Relaxed structures: MnPtTe2

Films of MnPtTe2 with (10-10) faces were cut to different thicknesses. Each has the bulk's composition, and bare surfaces. The in-plane lattice was held at the bulk's, and all atoms relaxed.

The (10-10) surface of MnPtTe2 (P-3m1), 3.7 Å film, spin-polarized, relaxed in PBE:
4
Lattice="4.2716 0 0 0 5.6492 0 0 0 15.4641" pbc="T T F"
Te 0 1.712 6.448
Mn 2.136 0 7.732
Pt 2.136 2.825 7.732
Te 0 3.937 9.017

The (10-10) surface of MnPtTe2 (P-3m1), 7.4 Å film, spin-polarized, relaxed in PBE:
8
Lattice="4.2716 0 0 0 5.6492 0 0 0 19.1602" pbc="T T F"
Te 0 2.376 6.126
Pt 2.136 3.519 7.397
Mn 2.136 0.865 7.69
Te 0 4.617 8.629
Te 2.136 1.033 10.532
Mn 0 4.784 11.471
Pt 0 2.13 11.763
Te 2.136 3.273 13.034

The (10-10) surface of MnPtTe2 (P-3m1), 11.1 Å film, spin-polarized, relaxed in PBE:
12
Lattice="4.2716 0 0 0 5.6492 0 0 0 22.8563" pbc="T T F"
Te 0 2.809 6
Pt 2.136 3.964 7.285
Mn 2.136 1.236 7.414
Te 0 5.069 8.521
Te 2.136 1.677 10.198
Mn 0 0 11.428
Pt 0 2.825 11.428
Te 2.136 3.972 12.658
Te 0 0.58 14.336
Mn 2.136 4.413 15.443
Pt 2.136 1.685 15.571
Te 0 2.84 16.856

The (10-10) surface of MnPtTe2 (P-3m1), 14.8 Å film, spin-polarized, relaxed in PBE:
16
Lattice="4.2716 0 0 0 5.6492 0 0 0 26.5525" pbc="T T F"
Te 0 1.899 6.388
Mn 2.136 0.291 7.612
Pt 2.136 3.103 7.733
Te 0 4.238 8.95
Te 2.136 1.262 10.256
Pt 0 2.779 11.287
Mn 0 5.589 11.558
Te 2.136 4.175 12.666
Te 0 1.474 13.886
Mn 2.136 0.06 14.995
Pt 2.136 2.871 15.266
Te 0 4.387 16.296
Te 2.136 1.411 17.603
Pt 0 2.547 18.819
Mn 0 5.358 18.94
Te 2.136 3.75 20.165
